Relaxed structures: Ca3PdIn3Ge2

Films of Ca3PdIn3Ge2 with (10-10) faces were cut to different thicknesses. Each has the bulk's composition, and bare surfaces. Indices refer to the conventional cell of the ordered crystal (P-62m). The in-plane lattice was held at the bulk's, and all atoms relaxed.

Ca3PdIn3Ge2 (P-62m), relaxed in PBEsol:
{"group": "P-62m", "cell": {"a": 7.292, "c": 4.377}, "sites": [["Ca", "3f", 0, 0.5825, 0], ["Ge", "2d", "1/3", "2/3", 0.5], ["In", "3g", 0, 0.2447, 0.5], ["Pd", "1a", 0, 0, 0]]}

The (10-10) surface of Ca3PdIn3Ge2 (P-62m), 6.3 Å film, relaxed in r2SCAN:
9
Lattice="7.3503 0 0 0 4.4203 0 0 0 18.2731" pbc="T T F"
Ca 2.075 0 6.509
Ge 0.065 2.21 6.909
In 4.661 2.21 7.503
Pd 3.649 0 9.137
Ca 6.69 0 9.137
In 1.784 2.21 9.137
In 4.661 2.21 10.77
Ge 0.065 2.21 11.364
Ca 2.075 0 11.764

The (10-10) surface of Ca3PdIn3Ge2 (P-62m), 6.3 Å film, relaxed in PBEsol:
9
Lattice="7.2917 0 0 0 4.3766 0 0 0 18.2731" pbc="T T F"
Ca 2.085 0 6.543
Ge 0.052 2.188 6.893
In 4.612 2.188 7.527
Pd 3.613 0 9.137
Ca 6.64 0 9.137
In 1.77 2.188 9.137
In 4.612 2.188 10.746
Ge 0.052 2.188 11.38
Ca 2.085 0 11.73

The (10-10) surface of Ca3PdIn3Ge2 (P-62m), 12.6 Å film, relaxed in r2SCAN:
18
Lattice="7.3503 0 0 0 4.4203 0 0 0 24.5876" pbc="T T F"
Ca 2.021 0 6.531
Ge 0.057 2.21 7.024
In 4.653 2.21 7.471
Pd 3.655 0 9.125
Ca 6.732 0 9.102
In 1.848 2.21 9.107
In 4.586 2.21 10.628
Ge 0.016 2.21 11.3
Ca 2.158 0 11.746
Ca 5.833 0 12.842
Ge 3.691 2.21 13.288
In 0.91 2.21 13.96
Ca 3.056 0 15.486
Pd 7.33 0 15.462
In 5.523 2.21 15.481
In 0.978 2.21 17.117
Ge 3.732 2.21 17.564
Ca 5.697 0 18.057

The (10-10) surface of Ca3PdIn3Ge2 (P-62m), 12.6 Å film, relaxed in PBEsol:
18
Lattice="7.2917 0 0 0 4.3766 0 0 0 24.5876" pbc="T T F"
Ca 2.049 0 6.577
Ge 0.051 2.188 7.021
In 4.604 2.188 7.511
Pd 3.623 0 9.143
Ca 6.675 0 9.125
In 1.831 2.188 9.133
In 4.548 2.188 10.642
Ge 0.008 2.188 11.304
Ca 2.133 0 11.752
Ca 5.779 0 12.835
Ge 3.654 2.188 13.284
In 0.902 2.188 13.946
Pd 7.269 0 15.445
Ca 3.029 0 15.463
In 5.476 2.188 15.454
In 0.958 2.188 17.076
Ge 3.697 2.188 17.567
Ca 5.694 0 18.01

The (10-10) surface of Ca3PdIn3Ge2 (P-62m), 18.9 Å film, relaxed in r2SCAN:
27
Lattice="7.3503 0 0 0 4.4203 0 0 0 30.9022" pbc="T T F"
Ca 2.027 0 6.496
Ge 0.06 2.21 6.994
In 4.638 2.21 7.413
Pd 3.652 0 9.115
Ca 6.723 0 9.054
In 1.845 2.21 9.076
In 4.581 2.21 10.6
Ge 0.011 2.21 11.239
Ca 2.137 0 11.741
Ca 5.835 0 12.802
Ge 3.683 2.21 13.301
In 0.908 2.21 13.895
Pd 0.01 0 15.451
Ca 3.071 0 15.451
In 5.573 2.21 15.451
In 0.908 2.21 17.007
Ge 3.683 2.21 17.601
Ca 5.835 0 18.1
Ca 2.137 0 19.162
Ge 0.011 2.21 19.663
In 4.581 2.21 20.302
Pd 3.652 0 21.787
Ca 6.723 0 21.848
In 1.845 2.21 21.826
In 4.638 2.21 23.489
Ge 0.06 2.21 23.908
Ca 2.027 0 24.406

The (10-10) surface of Ca3PdIn3Ge2 (P-62m), 18.9 Å film, relaxed in PBEsol:
27
Lattice="7.2917 0 0 0 4.3766 0 0 0 30.9022" pbc="T T F"
Ca 2.048 0 6.569
Ge 0.052 2.188 7.023
In 4.588 2.188 7.483
Ca 6.669 0 9.105
In 1.829 2.188 9.126
Pd 3.621 0 9.156
In 4.544 2.188 10.639
Ge 0.008 2.188 11.27
Ca 2.118 0 11.768
Ca 5.786 0 12.821
Ge 3.653 2.188 13.32
In 0.899 2.188 13.905
Pd 0.01 0 15.451
Ca 3.044 0 15.451
In 5.524 2.188 15.451
In 0.899 2.188 16.997
Ge 3.653 2.188 17.582
Ca 5.786 0 18.081
Ca 2.118 0 19.134
Ge 0.008 2.188 19.633
In 4.544 2.188 20.263
Pd 3.621 0 21.746
Ca 6.669 0 21.797
In 1.829 2.188 21.777
In 4.588 2.188 23.419
Ge 0.052 2.188 23.88
Ca 2.048 0 24.333
